Trigonal Mn2P2S3Se3 from first principles

The starting structure is that of MnPSe3 (R-3), with half of the Se replaced by S in one ordered arrangement.

Method
VASP relaxed the cell in rev-vdW-DF2, with PBE PAW potentials (P, S, Mn_pv, Se), a 500 eV cutoff, Gaussian smearing of 0.02 eV. That geometry also served for the hybrid r2SCAN0 (VASP) and r2SCAN+rVV10 (VASP).

Computing times, on virtual CPUs of a shared server
Method | k-points | One run
rev-vdW-DF2 (VASP) | 5×5×5 | 3 min on 8 CPUs
r2SCAN+rVV10 (VASP) | 5×5×5 | 11 min on 6 CPUs
r2SCAN0 (VASP) | 3×3×3 | 20 min on 8 CPUs
One run is the wall time to compute the 10-atom cell from scratch, at fixed geometry with those k-points, plus any analysis of its bands, orbitals and charges, which differs between methods.

The formation energy's elemental references include antiferromagnetic fcc Mn, orthorhombic P and the S8 molecule. Bulk Mn2P2S3Se3 was computed with one antiparallel order, which can lower its symmetry. At its relaxed geometry under rev-vdW-DF2, the parallel order ends about 95 meV per magnetic atom higher, and no other order was tried.

Structure
The crystal is trigonal (R3). Its primitive cell in extended XYZ format, in Å:
10
Lattice="3.0878 -1.7828 -6.4676 -3.0878 -1.7828 -6.4676 0 3.5655 -6.4676" pbc="T T T"
P 0 0 -10.854
P 0 0 -8.631
S -0.997 -1.716 -8.087
S -0.987 1.721 -8.087
S 1.984 -0.006 -8.087
Mn 0 0 -16.035
Mn 0 0 -3.118
Se 1.088 1.858 -11.372
Se 1.065 -1.871 -11.372
Se -2.153 0.013 -11.372

Properties
Band gap (eV): rev-vdW-DF2 gives 0.79, r2SCAN0 gives 3.27, r2SCAN+rVV10 gives 1.44
Formation energy (eV/atom): rev-vdW-DF2 gives −0.340
Volume per atom (Å³): rev-vdW-DF2 gives 21.36

In rev-vdW-DF2 the gap is indirect; the valence edge is mainly Mn d and Se p; the conduction edge is mainly Mn d.

Experiment
The measured ordered moment of Mn is 4.37 μB at 15 K (Baral et al., 2024; on samples of about this composition whose sites are disordered; it includes the orbital moment), while rev-vdW-DF2 gives 4.14 μB.